Relaxed structures: Ge6S2SeTe3

In Ge6S2SeTe3, one S atom in 4 (site 1 of 2) was replaced by P or As. All runs used one cell of 24 atoms, in which the atoms and the lattice relaxed.

Ge6S2SeTe3 (P1), relaxed in PBEsol (GPAW):
24
Lattice="-2.2069 4.0281 6.5033 2.1672 3.986 -6.4907 -8.4988 -1.971 -6.3263" pbc="T T T"
Ge -6.329 1.999 -12.736
Te -6.389 2.04 -8.021
Ge -1.361 1.966 -6.27
Ge -8.516 2.02 -6.239
Ge -4.911 3.979 -6.22
S -0.465 4.037 -4.882
Se -7.507 0.056 -4.773
S -4 2.044 -4.841
Se -7.526 4.063 -4.766
Ge -2.454 3.999 -3.392
Ge -5.95 2.015 -3.296
Ge -5.97 6.022 -3.29
Te -1.473 2.026 -1.653
Te -4.966 0.042 -1.557
Te -4.986 4.049 -1.551
Te -1.493 6.033 -1.647
Te -8.577 2.061 -1.524
Ge -3.548 1.987 0.227
Ge -7.098 4 0.277
S -2.652 4.058 1.615
S -6.187 2.065 1.656
Ge -1.119 1.99 3.113
Ge -4.641 4.02 3.105
Ge -1.139 5.997 3.119

P substituting for S (site 1 of 2) in Ge6S2SeTe3 (P1), 1 in 4, relaxed in PBEsol (GPAW):
24
Lattice="-2.1552 3.9861 6.4579 2.1362 3.938 -6.4349 -8.5523 -1.9782 -6.3507" pbc="T T T"
Ge -6.426 1.936 -12.722
Te -6.442 1.984 -8.026
Te -2.838 3.947 -8.036
Ge -4.898 0.062 -6.162
Ge -1.462 1.957 -6.197
Ge -4.897 3.874 -6.159
S -0.526 3.953 -4.883
Se -7.547 0.022 -4.816
P -3.9 1.98 -4.826
Se -7.542 3.976 -4.801
Ge -2.52 3.906 -3.401
Ge -5.901 1.974 -3.338
Ge -5.992 5.944 -3.315
Te -1.481 1.985 -1.654
Te -1.491 5.946 -1.651
Te -8.583 2.002 -1.579
Te -4.997 3.982 -1.593
Ge -0.037 3.973 0.086
Ge -3.572 1.967 0.218
S -6.148 2.011 1.601
S -2.657 3.992 1.575
Ge -1.117 2.018 3.13
Ge -4.66 4.02 3.051
Ge -1.096 5.925 3.129

P substituting for S (site 1 of 2) in Ge6S2SeTe3 (P1), 1 in 4, relaxed in PBE (CP2K):
24
Lattice="-2.1842 4.0422 6.5801 2.1815 4.0321 -6.5749 -9.0594 -2.0195 -6.5934" pbc="T T T"
Te -6.89 2.021 -8.305
Te -3.103 4.033 -8.29
Ge -9.029 2.029 -6.49
Ge -9.018 6.041 -6.505
Ge -1.569 2.007 -6.368
Ge -5.161 3.945 -6.352
Ge -5.164 0.079 -6.348
Se -8.043 0.005 -5.036
P -4.193 2.016 -5.003
Se -8.03 4.043 -5.03
S -0.679 4.029 -5.042
S -4.322 6.058 -5.027
Ge -6.172 2.013 -3.469
Ge -2.625 3.997 -3.48
Ge -6.256 6.059 -3.458
Ge -10.113 4.018 -3.389
Te -9.066 2.022 -1.737
Te -1.604 2.022 -1.732
Te -5.294 4.049 -1.717
Te -1.607 6.056 -1.736
Ge -3.707 2.005 0.18
S -2.846 4.055 1.543
Ge -4.798 4.075 3.1
Ge -1.076 2.038 3.215

As substituting for S (site 1 of 2) in Ge6S2SeTe3 (P1), 1 in 4, relaxed in PBEsol (GPAW):
24
Lattice="-2.1583 3.978 6.4731 2.1509 3.9724 -6.4722 -8.5903 -1.9798 -6.3709" pbc="T T T"
Ge -6.451 1.974 -12.764
Te -6.471 2.001 -8.071
Ge -8.603 2.003 -6.289
Ge -4.938 -0.002 -6.229
Ge -1.426 1.971 -6.231
Ge -4.936 3.963 -6.233
As -3.92 1.994 -4.857
S -0.504 3.986 -4.911
Se -7.584 0.021 -4.835
Se -7.58 3.998 -4.83
Ge -2.49 3.94 -3.402
Ge -5.976 1.981 -3.303
Ge -6.015 5.962 -3.342
Te -1.48 1.999 -1.661
Te -1.462 5.972 -1.667
Te -5.003 0.01 -1.611
Te -8.638 2.001 -1.6
Te -5.016 3.992 -1.614
Ge -3.573 1.969 0.214
S -6.195 2 1.588
S -2.652 3.993 1.568
Ge -1.112 1.992 3.128
Ge -4.638 4.009 3.073
Ge -1.097 5.945 3.123

As substituting for S (site 1 of 2) in Ge6S2SeTe3 (P1), 1 in 4, relaxed in PBE (CP2K):
24
Lattice="-2.1907 4.0444 6.5995 2.187 4.0528 -6.6059 -9.0989 -2.0148 -6.6205" pbc="T T T"
Ge -6.872 2.025 -13.134
Te -6.928 2.042 -8.353
Ge -9.058 2.043 -6.523
Ge -5.208 0.015 -6.411
Ge -1.541 2.011 -6.393
Ge -5.21 4.034 -6.42
Se -8.087 0.013 -5.062
Se -8.077 4.072 -5.064
S -0.663 4.052 -5.066
S -4.371 6.085 -5.071
As -4.199 2.033 -5.027
Ge -2.604 4.014 -3.485
Ge -6.301 6.079 -3.475
Ge -6.248 2.022 -3.432
Ge -10.157 4.045 -3.418
Te -9.122 2.034 -1.758
Te -5.316 0.009 -1.723
Te -1.605 2.033 -1.737
Te -5.325 4.063 -1.731
Te -1.589 6.079 -1.747
Ge -3.711 2.005 0.175
S -2.844 4.064 1.54
Ge -4.786 4.079 3.116
Ge -1.078 2.026 3.218
